Computed properties of Y4Hf3Si3O18 (Cm)

Y4Hf3Si3O18 was derived from Y4Hf3Ti3O18 (Cm; itself made from La2Ti3O9 by substitution) by replacing Ti by Si.

The geometry is from r2SCAN (VASP, 520 eV cutoff) under symmetry constraints. Single-point runs followed with G0W0@r2SCAN (VASP).

Computing times, on virtual CPUs of a shared AMD EPYC server
Method | k-points | One run
r2SCAN (VASP) | 4×4×4 | 3.8 min on 6 CPUs
r2SCAN+rVV10 (VASP) | 4×4×4 | 13 min on 2 CPUs
r2SCAN0 (VASP) | 2×2×2 | 22 min on 6 CPUs
HSE06 (VASP) | 3×3×3 | 62 min on 16 CPUs
G0W0@r2SCAN (VASP) | 2×2×2 | 11 min on 16 CPUs
One run is the wall time to compute the 28-atom cell from scratch, at fixed geometry with those k-points, plus any analysis of its bands, orbitals and charges, which differs between methods. Semilocal runs correct the energies, forces and stresses of HSE06 (VASP) for a coarse k-mesh, and a single run's time leaves them out.

A machine-learned potential finds that this structure, once disturbed, distorts and gains at least 35 meV per atom. The G0W0@r2SCAN gap is rough, as its basis and k-mesh aren't fully converged.

Band gap (eV): r2SCAN gives 4.44, G0W0@r2SCAN gives 5.81
Formation energy (eV/atom): r2SCAN gives −3.497
Volume per atom (Å³): r2SCAN gives 12.03
Harmonic-mean hole mass (m_e): r2SCAN gives 1.67

In r2SCAN the gap is indirect; the valence edge is mainly O p; the conduction edge is mainly Hf d and Y d.

At 0 K, the machine-learned potential MACE-MPA-0 finds it unstable, with imaginary vibration at the zone centre (down to 167i cm⁻¹).

data_Y4Hf3Si3O18
_symmetry_space_group_name_H-M 'Cm'
_symmetry_Int_Tables_number 8
_cell_length_a 16.152
_cell_length_b 5.329
_cell_length_c 9.255
_cell_angle_alpha 90
_cell_angle_beta 122.25
_cell_angle_gamma 90
loop_
_atom_site_label
_atom_site_fract_x
_atom_site_fract_y
_atom_site_fract_z
O1 0.984 0 0.4534
O2 0.194 0 0.4112
O3 0.3715 0 0.234
O4 0.0341 0.238 0.2554
O5 0.3276 0.2743 0.42
O6 0.4977 0 0.9446
O7 0.1494 0.2482 0.0919
O8 0.3511 0.2491 0.9073
O9 0.47 0.2707 0.6975
O10 0.1411 0.2552 0.5736
O11 0.64 0 0.839
O12 0.8091 0 0.6405
Si1 0.0849 0 0.4207
Si2 0.6078 0 0.9761
Si3 0.9137 0 0.5398
Y1 0.9851 0 0.9283
Y2 0.3455 0 0.6707
Y3 0.51 0 0.538
Y4 0.6784 0 0.3812
Hf1 0.2557 0 0.2537
Hf2 0.4329 0 0.1038
Hf3 0.7431 0 0.7735